Relaxed structures: TaW

In TaW, one Ta atom in 16 (next to 2 Ta and 6 W) was replaced by V or Nb. All runs used one cell of 32 atoms, in which the atoms and the lattice relaxed.

TaW (P2/m), relaxed in r2SCAN:
{"group": "P2/m", "cell": {"a": 2.811, "b": 4.569, "c": 10.508, "beta": 94.74}, "sites": [["Ta", "1b", 0, 0.5, 0], ["Ta", "1h", 0.5, 0.5, 0.5], ["Ta", "2m", 0.385, 0, 0.1289], ["W", "2m", 0.1183, 0, 0.3769], ["W", "2n", 0.2396, 0.5, 0.7459]]}

TaW (P2/m), relaxed in PBEsol:
{"group": "P2/m", "cell": {"a": 2.792, "b": 4.537, "c": 10.47, "beta": 94.68}, "sites": [["Ta", "1b", 0, 0.5, 0], ["Ta", "1h", 0.5, 0.5, 0.5], ["Ta", "2m", 0.383, 0, 0.1288], ["W", "2m", 0.1196, 0, 0.3767], ["W", "2n", 0.242, 0.5, 0.746]]}

V substituting for Ta (next to 2 Ta and 6 W) in TaW (P2/m), 1 in 16, relaxed in r2SCAN:
{"group": "C2/m", "cell": {"a": 11.208, "b": 9.116, "c": 10.629, "beta": 100.55}, "sites": [["Ta", "2a", 0, 0, 0], ["Ta", "2b", 0, 0.5, 0], ["Ta", "2d", 0, 0.5, 0.5], ["Ta", "4i", 0.2472, 0, 0.5001], ["Ta", "4i", 0.2498, 0, 0.9998], ["Ta", "8j", 0.0639, 0.2497, 0.8705], ["Ta", "8j", 0.1861, 0.2503, 0.1296], ["V", "2c", 0, 0, 0.5], ["W", "4i", 0.1231, 0, 0.2552], ["W", "4i", 0.1239, 0.5, 0.2549], ["W", "4i", 0.1246, 0, 0.742], ["W", "4i", 0.1263, 0.5, 0.7451], ["W", "8j", 0.0641, 0.2475, 0.3786], ["W", "8j", 0.1849, 0.2497, 0.6224]]}

V substituting for Ta (next to 2 Ta and 6 W) in TaW (P2/m), 1 in 16, relaxed in PBEsol:
{"group": "C2/m", "cell": {"a": 11.133, "b": 9.048, "c": 10.594, "beta": 100.54}, "sites": [["Ta", "2a", 0, 0, 0], ["Ta", "2b", 0, 0.5, 0], ["Ta", "2d", 0, 0.5, 0.5], ["Ta", "4i", 0.2473, 0, 0.5001], ["Ta", "4i", 0.2498, 0, 0.9998], ["Ta", "8j", 0.0634, 0.2497, 0.8704], ["Ta", "8j", 0.1867, 0.2503, 0.1296], ["V", "2c", 0, 0, 0.5], ["W", "4i", 0.1236, 0, 0.2552], ["W", "4i", 0.1241, 0, 0.7421], ["W", "4i", 0.1244, 0.5, 0.2548], ["W", "4i", 0.1258, 0.5, 0.7452], ["W", "8j", 0.0638, 0.2475, 0.3785], ["W", "8j", 0.1853, 0.2496, 0.6225]]}

Nb substituting for Ta (next to 2 Ta and 6 W) in TaW (P2/m), 1 in 16, relaxed in r2SCAN:
{"group": "C2/m", "cell": {"a": 11.239, "b": 9.142, "c": 10.652, "beta": 100.55}, "sites": [["Nb", "2c", 0, 0, 0.5], ["Ta", "2a", 0, 0, 0], ["Ta", "2b", 0, 0.5, 0], ["Ta", "2d", 0, 0.5, 0.5], ["Ta", "4i", 0.2493, 0, 0.5001], ["Ta", "4i", 0.2499, 0, 0.9998], ["Ta", "8j", 0.0641, 0.25, 0.8711], ["Ta", "8j", 0.1859, 0.2502, 0.1288], ["W", "4i", 0.1235, 0.5, 0.2542], ["W", "4i", 0.1235, 0, 0.2535], ["W", "4i", 0.1263, 0, 0.7456], ["W", "4i", 0.1266, 0.5, 0.7459], ["W", "8j", 0.0646, 0.2499, 0.377], ["W", "8j", 0.1857, 0.2506, 0.6233]]}

Nb substituting for Ta (next to 2 Ta and 6 W) in TaW (P2/m), 1 in 16, relaxed in PBEsol:
{"group": "C2/m", "cell": {"a": 11.164, "b": 9.074, "c": 10.616, "beta": 100.55}, "sites": [["Nb", "2c", 0, 0, 0.5], ["Ta", "2a", 0, 0, 0], ["Ta", "2b", 0, 0.5, 0], ["Ta", "2d", 0, 0.5, 0.5], ["Ta", "4i", 0.2494, 0, 0.5001], ["Ta", "4i", 0.2499, 0, 0.9998], ["Ta", "8j", 0.0636, 0.25, 0.8711], ["Ta", "8j", 0.1864, 0.2501, 0.1289], ["W", "4i", 0.124, 0.5, 0.2541], ["W", "4i", 0.124, 0, 0.2535], ["W", "4i", 0.1258, 0, 0.7456], ["W", "4i", 0.126, 0.5, 0.746], ["W", "8j", 0.0642, 0.2498, 0.3769], ["W", "8j", 0.186, 0.2505, 0.6234]]}
